Be2Zn2STe3 (Cm)

Be2Zn2STe3 was derived from Mg2Zn2STe3 (Cm; itself made from ZnTe by substitution) by replacing Mg by Be.

How was it computed?
We optimised the atoms and lattice with plane-wave PBEsol in GPAW, keeping the symmetry. We then ran the hybrid PBE0@PBE (GPAW) and PBEsol+U (VASP; U = 7.5 eV on Zn d) on the result. For comparison we relaxed it with the machine-learned potential PET-OMAD-S.

Computing times, on virtual CPUs of a shared server
Method | k-points | One run
PBEsol (GPAW) | 6×6×4 | 3.4 min on 2 CPUs
PBEsol+U (VASP) | 6×6×4 | not given
PBE0@PBE (GPAW) | 4×4×2 | 2.7 min on 2 CPUs
PET-OMAD-S | n/a | under 1 s on 1 CPU
One run is the wall time to compute the 8-atom cell from scratch, at fixed geometry with those k-points, plus any analysis of its bands, orbitals and charges, which differs between methods.

Spin-orbit coupling is left out of the properties listed below, though the crystal holds Te. The formation energy's elemental references include the S8 molecule.

Where are the atoms?
Monoclinic, Cm (No. 8), with a = 13.108 Å, b = 4.012 Å, c = 6.965 Å, β = 99.5°
Be 2a (0.8910, 0, 0.621), 2a (0.1207, 0, 0.407)
S 2a (0.0542, 0, 0.667)
Zn 2a (0.3724, 0, 0.132), 2a (0.6134, 0, 0.843)
Te 2a (0.3115, 0, 0.461), 2a (0.5723, 0, 0.207), 2a (0.8145, 0, 0.913)

Be has 1 S at 2.11 to 2.14 and 3 Te at 2.41 to 2.47 Å.

What is known of its stability?
At 0 K, PET-OMAD-S finds no imaginary vibration in a supercell of 64 atoms.

What does the calculation predict?
Property | Method and value
Band gap (eV) | PBEsol gives 1.28, PBE0@PBE gives 2.88, PBEsol+U gives 1.44
Formation energy (eV/atom) | PBEsol gives −0.478, PET-OMAD-S gives −0.477
Volume per atom (Å³) | PBEsol gives 22.58, PET-OMAD-S gives 22.63
Bulk modulus (GPa) | PET-OMAD-S gives 59

In PBEsol the gap is direct; the valence edge is mainly Te p.